Hg2Mn2N (Cmmm)

This crystal was built from Mg2Mn2N (P4/mmm; itself made from Mn4N by substitution) by replacing Mg by Hg.

VASP relaxed the cell in PBE, with PBE PAW potentials (N, Mn_pv, Hg), a 520 eV cutoff, Gaussian smearing of 0.1 eV. That geometry also served for LDA (Quantum ESPRESSO). A copy was also relaxed with the machine-learned potential PET-OMat-S and TPSS (VASP).

Computing times, on virtual CPUs of a shared server
Method | k-points | One run
PBE (VASP) | 7×7×4 | not given
LDA (Quantum ESPRESSO) | 7×7×4 | 3.9 min on 8 CPUs
TPSS (VASP) | 7×7×4 | not given
PET-OMat-S | n/a | under 1 s on 1 CPU
One run is the wall time to compute the 10-atom cell from scratch, at fixed geometry with those k-points, plus any analysis of its bands, orbitals and charges, which differs between methods.

The cell's proportions changed by 53% as it relaxed. A machine-learned potential finds that this structure, once disturbed, distorts and gains at least 474 meV per atom. The density of states is a broadened average over interpolated bands, and can be 20% or more from the value at the Fermi level itself. The formation energy's elemental references include antiferromagnetic fcc Mn. Bulk Hg2Mn2N was computed with one antiparallel order, which can lower its symmetry. At its relaxed geometry under PBE, the parallel order ends about 100 meV per magnetic atom higher, and no other order was tried.

Formation energy (eV/atom): PBE gives 0.583, PET-OMat-S gives 0.571
Volume per atom (Å³): PBE gives 18.01, PET-OMat-S gives 18.32, TPSS gives 17.41
Density of states within 0.4 eV of E_F (states/eV per atom): PBE gives 0.63, TPSS gives 0.59, LDA gives 0.69

It has no band gap in PBE.

At 0 K, PET-OMat-S finds it unstable against strain. In PBE it is unstable against its elements.

The crystal is orthorhombic (Cmmm). Its 10-atom cell in extended XYZ format, in Å:
10
Lattice="5.1478 1.0674 0 1.0674 5.1478 0 0 0 7.1035" pbc="T T T"
N 3.108 3.108 1.776
N 3.108 3.108 5.328
Hg 2.574 0.534 1.776
Hg 0.534 2.574 1.776
Hg 2.574 0.534 5.328
Hg 0.534 2.574 5.328
Mn 0 0 0
Mn 3.108 3.108 0
Mn 0 0 3.552
Mn 3.108 3.108 3.552